Computed properties of ScPtPdCu (Pmmm)

This crystal was derived from ScPtNiCu (Pmmm) by replacing Ni by Pd.

Structure relaxed by PBEsol in the program VASP. Also run on that structure: r2SCAN (Quantum ESPRESSO). Relaxed separately: the machine-learned potential PET-OMat-S and rMS-RPBEl (VASP).

Computing times, on virtual CPUs of a shared Intel Xeon server
Method | k-points | One run
PBEsol (VASP) | 11×10×10 | not given
r2SCAN (Quantum ESPRESSO) | 11×10×10 | 6.6 min on 8 CPUs
rMS-RPBEl (VASP) | 11×10×10 | not given
PET-OMat-S | n/a | under 1 s on 1 CPU
One run is the wall time to compute the 4-atom cell from scratch, at fixed geometry with those k-points, plus any analysis of its bands, orbitals and charges, which differs between methods.

The Fermi velocity is from interpolated bands, which at times puts it 10 to 20% too low. rMS-RPBEl is a regularised meta-GGA “made simple”, meant for molecules on metals. The density of states is a broadened average over interpolated bands, and can be 20% or more from the value at the Fermi level itself.

The crystal is orthorhombic (Pmmm). Its primitive cell in extended XYZ format, in Å:
4
Lattice="3.6936 0 0 0 4.0103 0 0 0 3.9736" pbc="T T T"
Sc 0 0 0
Pd 1.847 2.005 0
Cu 0 2.005 1.987
Pt 1.847 0 1.987

Property | PBEsol | PET-OMat-S | r2SCAN | rMS-RPBEl
Formation energy (eV/atom) | −0.814 | −0.804 | n/a | −0.820
Volume per atom (Å³) | 14.71 | 15.38 | n/a | 15.05
Bulk modulus (GPa) | n/a | 152 | n/a | n/a
Density of states at E_F (states/eV per atom) | 0.19 | n/a | 0.17 | 0.19
Highest phonon at Γ (cm⁻¹) | n/a | 228 | n/a | n/a
Mean Fermi velocity (10⁵ m/s) | 4.4 | n/a | 5.0 | 4.7

It has no band gap in PBEsol.

At 0 K, PBEsol in the program GPAW finds no imaginary vibration at the zone centre.